Relaxed structures: PbSnPCl

In PbSnPCl, every Pb atom was replaced by Ge, Sr or Ba. Each began in the structure of PbSnPCl, and the atoms and the lattice relaxed within its symmetry.

BaSnPCl (R3m), held on the lattice of PbSnPCl, relaxed in PBEsol (Quantum ESPRESSO) (doubtful):
{"group": "R3m", "cell": {"a": 4.123, "c": 21.232}, "sites": [["Ba", "3a", 0, 0, 0.9974], ["Cl", "3a", 0, 0, 0.7469], ["P", "3a", 0, 0, 0.2417], ["Sn", "3a", 0, 0, 0.514]]}
